Relaxed structures: K3Cu3P2

Hydrostatic pressure was applied to K3Cu3P2. The atoms and the lattice relaxed at each pressure.

K3Cu3P2 (R-3m), relaxed in HSE06 (our DFT code):
{"group": "R-3m", "cell": {"a": 5.76, "c": 19.959}, "sites": [["Cu", "9d", 0, 0.5, 0.5], ["K", "3a", 0, 0, 0], ["K", "6c", 0, 0, 0.4073], ["P", "6c", 0, 0, 0.2428]]}

K3Cu3P2 (R-3m), relaxed in WC (SIESTA):
{"group": "R-3m", "cell": {"a": 5.555, "c": 19.87}, "sites": [["Cu", "9d", 0, 0.5, 0.5], ["K", "3a", 0, 0, 0], ["K", "6c", 0, 0, 0.4084], ["P", "6c", 0, 0, 0.2462]]}

K3Cu3P2 (R-3m), at 1 GPa, relaxed in HSE06 (our DFT code):
{"group": "R-3m", "cell": {"a": 5.682, "c": 19.828}, "sites": [["Cu", "9d", 0, 0.5, 0.5], ["K", "3a", 0, 0, 0], ["K", "6c", 0, 0, 0.4073], ["P", "6c", 0, 0, 0.2441]]}

K3Cu3P2 (R-3m), at 1 GPa, relaxed in PBEsol (our DFT code):
{"group": "R-3m", "cell": {"a": 5.535, "c": 19.679}, "sites": [["Cu", "9d", 0, 0.5, 0.5], ["K", "3a", 0, 0, 0], ["K", "6c", 0, 0, 0.4083], ["P", "6c", 0, 0, 0.2454]]}

K3Cu3P2 (R-3m), at 1 GPa, relaxed in r2SCAN (our DFT code):
{"group": "R-3m", "cell": {"a": 5.596, "c": 19.816}, "sites": [["Cu", "9d", 0, 0.5, 0.5], ["K", "3a", 0, 0, 0], ["K", "6c", 0, 0, 0.4081], ["P", "6c", 0, 0, 0.2443]]}

K3Cu3P2 (R-3m), at 2 GPa, relaxed in HSE06 (our DFT code):
{"group": "R-3m", "cell": {"a": 5.616, "c": 19.709}, "sites": [["Cu", "9d", 0, 0.5, 0.5], ["K", "3a", 0, 0, 0], ["K", "6c", 0, 0, 0.4073], ["P", "6c", 0, 0, 0.2453]]}

K3Cu3P2 (R-3m), at 2 GPa, relaxed in PBEsol (our DFT code):
{"group": "R-3m", "cell": {"a": 5.479, "c": 19.556}, "sites": [["Cu", "9d", 0, 0.5, 0.5], ["K", "3a", 0, 0, 0], ["K", "6c", 0, 0, 0.4083], ["P", "6c", 0, 0, 0.2465]]}

K3Cu3P2 (R-3m), at 2 GPa, relaxed in r2SCAN (our DFT code):
{"group": "R-3m", "cell": {"a": 5.537, "c": 19.701}, "sites": [["Cu", "9d", 0, 0.5, 0.5], ["K", "3a", 0, 0, 0], ["K", "6c", 0, 0, 0.408], ["P", "6c", 0, 0, 0.2454]]}

K3Cu3P2 (R-3m), at 4 GPa, relaxed in HSE06 (our DFT code):
{"group": "R-3m", "cell": {"a": 5.511, "c": 19.496}, "sites": [["Cu", "9d", 0, 0.5, 0.5], ["K", "3a", 0, 0, 0], ["K", "6c", 0, 0, 0.4074], ["P", "6c", 0, 0, 0.2471]]}

K3Cu3P2 (R-3m), at 4 GPa, relaxed in PBEsol (our DFT code):
{"group": "R-3m", "cell": {"a": 5.388, "c": 19.34}, "sites": [["Cu", "9d", 0, 0.5, 0.5], ["K", "3a", 0, 0, 0], ["K", "6c", 0, 0, 0.4083], ["P", "6c", 0, 0, 0.2482]]}

K3Cu3P2 (R-3m), at 4 GPa, relaxed in r2SCAN (our DFT code):
{"group": "R-3m", "cell": {"a": 5.442, "c": 19.495}, "sites": [["Cu", "9d", 0, 0.5, 0.5], ["K", "3a", 0, 0, 0], ["K", "6c", 0, 0, 0.408], ["P", "6c", 0, 0, 0.2471]]}

K3Cu3P2 (R-3m), at 4 GPa, relaxed in WC (SIESTA):
{"group": "R-3m", "cell": {"a": 5.369, "c": 19.398}, "sites": [["Cu", "9d", 0, 0.5, 0.5], ["K", "3a", 0, 0, 0], ["K", "6c", 0, 0, 0.4088], ["P", "6c", 0, 0, 0.2498]]}
